Relaxed structures: Mg3Y4Bi

Films of Mg3Y4Bi were cut with (10-10) or (11-20) faces. Each has the bulk's composition, and bare surfaces. Indices refer to the conventional cell of the ordered crystal (R-3m). On the cubic axes of the simpler crystal in which Mg and Bi aren't told apart, (10-10) is of the type {211} and (11-20) is of the type {110}. The in-plane lattice was held at the bulk's, and all atoms relaxed.

The (10-10) surface of Mg3Y4Bi (R-3m), 7.7 Å film, relaxed in r2SCAN:
40
Lattice="5.3807 0 0 0 26.3641 0 0 0 19.1358" pbc="T T F"
Mg 2.69 2.122 6.227
Mg 2.69 15.514 6.418
Y 2.69 18.859 6.523
Y 2.69 5.433 6.636
Y 2.69 25.149 6.613
Mg 2.69 8.784 6.681
Y 2.69 12.141 6.663
Bi 2.69 22.002 6.706
Mg 0 10.734 7.725
Mg 0 17.531 7.736
Y 0 1.034 7.912
Bi 0 4.286 7.884
Y 0 14.224 7.997
Y 0 20.863 8.032
Y 0 7.588 8.147
Mg 0 24.291 8.115
Y 2.69 3.213 9.374
Y 2.69 16.474 9.45
Mg 2.69 0 9.568
Mg 2.69 6.69 9.567
Bi 2.69 13.182 9.568
Mg 2.69 19.674 9.569
Y 2.69 9.89 9.686
Y 2.69 23.151 9.762
Mg 0 2.073 11.021
Y 0 18.776 10.989
Y 0 5.501 11.104
Y 0 12.14 11.139
Y 0 25.33 11.223
Bi 0 22.078 11.251
Mg 0 8.834 11.4
Mg 0 15.63 11.411
Bi 2.69 4.362 12.43
Y 2.69 1.215 12.523
Y 2.69 14.223 12.473
Mg 2.69 17.58 12.455
Y 2.69 20.931 12.5
Y 2.69 7.505 12.613
Mg 2.69 10.85 12.718
Mg 2.69 24.242 12.909

The (10-10) surface of Mg3Y4Bi (R-3m), 7.7 Å film, relaxed in PBEsol:
40
Lattice="5.3138 0 0 0 26.022 0 0 0 19.1358" pbc="T T F"
Mg 2.657 2.112 6.282
Mg 2.657 15.315 6.464
Y 2.657 18.616 6.587
Y 2.657 5.379 6.669
Mg 2.657 8.693 6.675
Y 2.657 11.992 6.705
Bi 2.657 21.731 6.742
Y 2.657 24.846 6.668
Mg 0 10.609 7.772
Mg 0 17.286 7.784
Bi 0 4.207 7.879
Y 0 0.992 7.984
Y 0 14.031 8.045
Y 0 20.572 8.075
Mg 0 23.904 8.108
Y 0 7.481 8.154
Y 2.657 3.164 9.375
Y 2.657 16.272 9.473
Mg 2.657 0 9.568
Mg 2.657 6.573 9.559
Bi 2.657 13.011 9.568
Mg 2.657 19.449 9.577
Y 2.657 9.75 9.662
Y 2.657 22.858 9.761
Mg 0 2.118 11.028
Y 0 18.541 10.982
Y 0 5.45 11.061
Y 0 11.991 11.091
Y 0 25.03 11.151
Bi 0 21.815 11.256
Mg 0 8.736 11.352
Mg 0 15.413 11.364
Bi 2.657 4.291 12.394
Y 2.657 14.03 12.431
Y 2.657 1.176 12.468
Y 2.657 7.406 12.549
Mg 2.657 17.329 12.461
Y 2.657 20.643 12.467
Mg 2.657 10.707 12.672
Mg 2.657 23.91 12.854
